Crystal record: InGaAl4P6 (P1)

This crystal was derived from InAl2P3 (Cc) by replacing 50% of the In by Ga in an ordered pattern.

We optimised the atoms and lattice with plane-wave HSE06 in VASP. For comparison we relaxed it with r2SCAN (VASP) and the machine-learned potential PET-OMAD-S.

Computing times, on virtual CPUs of a shared Intel Xeon server
Method | k-points | One run
HSE06 (VASP) | 2×2×2 | not given
r2SCAN (VASP) | 5×5×4 | not given
r2SCAN+D3(BJ) (GPAW) | 5×5×4 | 8.8 min on 8 CPUs
TASK (VASP) | 5×5×4 | not given
sX-LDA (VASP) | 3×3×3 | not given
G0W0@r2SCAN (VASP) | 3×3×2 | not given
evGW@r2SCAN (VASP) | 2×2×2 | not given
PET-OMAD-S | n/a | under 1 s on 1 CPU
One run is the wall time to compute the 12-atom cell from scratch, at fixed geometry with those k-points, plus any analysis of its bands, orbitals and charges, which differs between methods. Semilocal runs correct the energies, forces and stresses of HSE06 (VASP) and sX-LDA (VASP) for a coarse k-mesh, and a single run's time leaves them out.

The formation energy's elemental references include orthorhombic P. The HSE06 k-mesh is coarse, which can put its gap about 0.1 eV off.

The crystal is triclinic, P1 (No. 1), with a = 6.778 Å, b = 6.779 Å, c = 6.782 Å, α = 80.4°, β = 70.5°, γ = 60.0°. Its sites are Al (0.417, 0.166, 0.000), (0.584, 0.835, 0.500), (0.251, 0.499, 0.500), (0.748, 0.505, 0.000); P (0.523, 0.167, 0.631), (0.707, 0.835, 0.127), (0.377, 0.497, 0.127), (0.872, 0.520, 0.630), (0.225, 0.814, 0.629), (0.046, 0.167, 0.105); Ga (0.087, 0.828, 0.999); In (0.917, 0.167, 0.500).

At 0 K, PBEsol in the program VASP finds no imaginary vibration at the zone centre. Its HSE06 energy of mixing from InAl2P3 and GaAl2P3 in the Cc structure is +5 meV/atom.

Property | HSE06 | r2SCAN | PET-OMAD-S
Band gap (eV) | 2.32 | 1.92 | n/a
Formation energy (eV/atom) | −0.618 | −0.639 | −0.473
Volume per atom (Å³) | 21.20 | 21.22 | 21.14
Bulk modulus (GPa) | 87 | 86 | 79

In HSE06 the gap is indirect; the valence edge is mainly P p; the conduction edge is mainly P s and Al p. evGW@r2SCAN tends to overestimate gaps. The self-consistent evGW@r2SCAN in the program VASP gives a band gap of 2.51 eV.